Crystal record: Ca2CoPO6 (Fm-3m)

Ca2CoPO6 was derived from Sr2CoBiO6 (I4/m) by replacing Bi by P, then replacing Sr by Ca.

How was it computed?
The geometry is from PBEsol (our DFT code, 420 eV cutoff) under symmetry constraints. Values from the machine-learned potential MACE-MPA-0 follow a separate relaxation.

Computing times, on virtual CPUs of a shared AMD EPYC server
Method | k-points | One run
PBEsol (our DFT code) | 8×8×8 | 23 s on 1 CPU
r2SCAN (our DFT code) | 8×8×8 | 25 s on 1 CPU
MS-B86bl (VASP) | 8×8×8 | not given
MACE-MPA-0 | n/a | under 1 s on 1 CPU
PBEsol+DMFT (w2dynamics) | 14×14×14 | not given
One run is the wall time to compute the 10-atom cell from scratch, at fixed geometry with those k-points, plus any analysis of its bands, orbitals and charges, which differs between methods. DMFT's k-points and times are for primitive cells, which can have fewer atoms, and one run covers its bands and all the iterations of its loop.

A machine-learned potential finds that this structure, once disturbed, distorts and gains at least 26 meV per atom. PBEsol often misses the gap of magnetic compounds like this one. The formation energy's elemental references include orthorhombic P. Bulk Ca2CoPO6 was computed with parallel spins. At its relaxed geometry under PBEsol, the lower of two antiparallel starts ends within 15 meV per magnetic atom, so the true order is left open. A review of the runs doubts the band gap from r2SCAN (our DFT code), as the run may have ended in a false, metastable or unconverged electronic or spin state.

Where are the atoms?
data_Ca2CoPO6
_symmetry_space_group_name_H-M 'Fm-3m'
_symmetry_Int_Tables_number 225
_cell_length_a 7.324
_cell_length_b 7.324
_cell_length_c 7.324
_cell_angle_alpha 90
_cell_angle_beta 90
_cell_angle_gamma 90
loop_
_atom_site_label
_atom_site_fract_x
_atom_site_fract_y
_atom_site_fract_z
O1 0 0 0.2323
Co1 0 0 0.5
Ca1 0.25 0.25 0.25
P1 0 0 0

What does the calculation predict?
Formation energy (eV/atom): PBEsol gives −2.199
Spin moment per atom (μB): PBEsol gives 0.40
Volume per atom (Å³): PBEsol gives 9.82, MACE-MPA-0 gives 10.39
Bulk modulus (GPa): PBEsol gives 190, MACE-MPA-0 gives 147

It has no band gap in PBEsol, and the states at the Fermi level are mainly Co d and O p. The hybrid HSE06 in our DFT code has no result, as its electronic state failed the program's own checks. The hybrid HSE06 in the program VASP has no result, as it failed a test of convergence. Dynamical mean-field theory (PBEsol+DMFT in w2dynamics; U = 8.1 eV and J = 0.88 eV on Co d; a static U of 8 eV on O p and 2 eV on P p) describes the paramagnet at 600 K. Such results depend on U and J, and a gap is typically 0.6 eV off. The paramagnet is an insulator, whose states are 65% Co d just below the gap and 93% just above. It has a gap of about 3.7 eV and unscreened d moments of up to 3.7 μB.

What is known of its stability?
At 0 K, PBEsol finds it unstable, with imaginary vibration at the zone centre (down to 176i cm⁻¹).